TaVN2 (P3m1)

This crystal was derived from TaNbN2 (P3m1; itself made from NbN by substitution) by replacing Nb by V.

Method
Structure relaxed by PBE in the program VASP. Relaxed separately: the machine-learned potential PET-OMAD-S.

Computing times, on virtual CPUs of a shared server
Method | k-points | One run
PBE (VASP) | 14×14×3 | 3.2 min on 1 CPU
PET-OMAD-S | n/a | under 1 s on 1 CPU
One run is the wall time to compute the 8-atom cell from scratch, at fixed geometry with those k-points, plus any analysis of its bands, orbitals and charges, which differs between methods.

The cell's proportions changed by 26% as it relaxed. The density of states is a broadened average over interpolated bands, and can be 20% or more from the value at the Fermi level itself.

Structure
The crystal is trigonal, P3m1 (No. 156), with a = 3.304 Å, c = 10.057 Å. Its sites are N 1b (1/3, 2/3, 0.1724), 1c (2/3, 1/3, 0.4925), 1b (1/3, 2/3, 0.7113), 1c (2/3, 1/3, 0.9128); V 1b (1/3, 2/3, 0.5135), 1c (2/3, 1/3, 0.6981); Ta 1b (1/3, 2/3, 0.9799), 1c (2/3, 1/3, 0.2894).

Properties
Property | PBE | PET-OMAD-S
Formation energy (eV/atom) | −0.889 | −1.011
Volume per atom (Å³) | 11.89 | 11.50
Bulk modulus (GPa) | n/a | 241
Density of states at E_F (states/eV per atom) | 0.47 | n/a

It has no band gap in PBE, and the states at the Fermi level are mainly V d and Ta d.

Stability
At 0 K, PET-OMAD-S finds no imaginary vibration in a supercell of 32 atoms.